Mn2AlPd9 (P-3m1)

This crystal was built from MnPd3 (Pm-3m) by replacing 33.3% of the Mn by Al in an ordered pattern.

r2SCAN: meta-GGA DFT, gave the structure
HSE06: hybrid DFT, relaxed for itself
PBEsol: plane-wave DFT, relaxed for itself

Computing times, on virtual CPUs of a shared AMD EPYC server
Method | k-points | One run
r2SCAN | 6×6×5 | 1.7 min on 1 CPU
PBEsol | 6×6×5 | 55 s on 1 CPU
r2SCAN+rVV10 | 6×6×5 | 60 s on 1 CPU
HSE06 | 6×6×5 | 58 s on 16 CPUs
PBEsol+DMFT (w2dynamics) | 8×8×6 | not given
One run is the wall time to compute the 12-atom cell from scratch, at fixed geometry with those k-points, plus any analysis of its bands, orbitals and charges, which differs between methods. DMFT's k-points and times are for primitive cells, which can have fewer atoms, and one run covers its bands and all the iterations of its loop.

r2SCAN tends to overstate a metal's moments. The formation energy's elemental references include antiferromagnetic fcc Mn. HSE06 tends to make a metal's bands too wide and its moments too large, so a GGA is often nearer to measurement. Bulk Mn2AlPd9 was computed with parallel spins. At its relaxed geometry under PBEsol, the lower of two antiparallel starts ends about 25 meV per magnetic atom higher, and no other order was tried.

data_Mn2AlPd9
_symmetry_space_group_name_H-M 'P-3m1'
_symmetry_Int_Tables_number 164
_cell_length_a 5.507
_cell_length_b 5.507
_cell_length_c 6.73
_cell_angle_alpha 90
_cell_angle_beta 90
_cell_angle_gamma 120
loop_
_atom_site_label
_atom_site_fract_x
_atom_site_fract_y
_atom_site_fract_z
Al1 0 0 0
Mn1 0.6667 0.3333 0.3382
Pd1 0 0.5 0
Pd2 0.1655 0.3309 0.3307

At 0 K, r2SCAN finds no imaginary vibration at the zone centre.

Property | Method and value
Formation energy (eV/atom) | r2SCAN gives −0.451, HSE06 gives −0.593, PBEsol gives −0.334
Spin moment per atom (μB) | r2SCAN gives 0.80, HSE06 gives 0.88, PBEsol gives 0.68
Volume per atom (Å³) | r2SCAN gives 14.73, HSE06 gives 14.93, PBEsol gives 14.25
Bulk modulus (GPa) | PBEsol gives 186

It has no band gap in r2SCAN, and the states at the Fermi level are mainly Pd d. It has none in HSE06 either. Dynamical mean-field theory (PBEsol+DMFT in w2dynamics; U = 6 eV and J = 0.76 eV on Mn d; U = 5.1 eV and J = 0.7 eV on Pd d) describes the paramagnet at 600 K. Such results depend on U and J. The paramagnet is a metal whose carriers scatter off the localised d electrons of Mn, so no mass enhancement is given. It has unscreened d moments of up to 4.1 μB.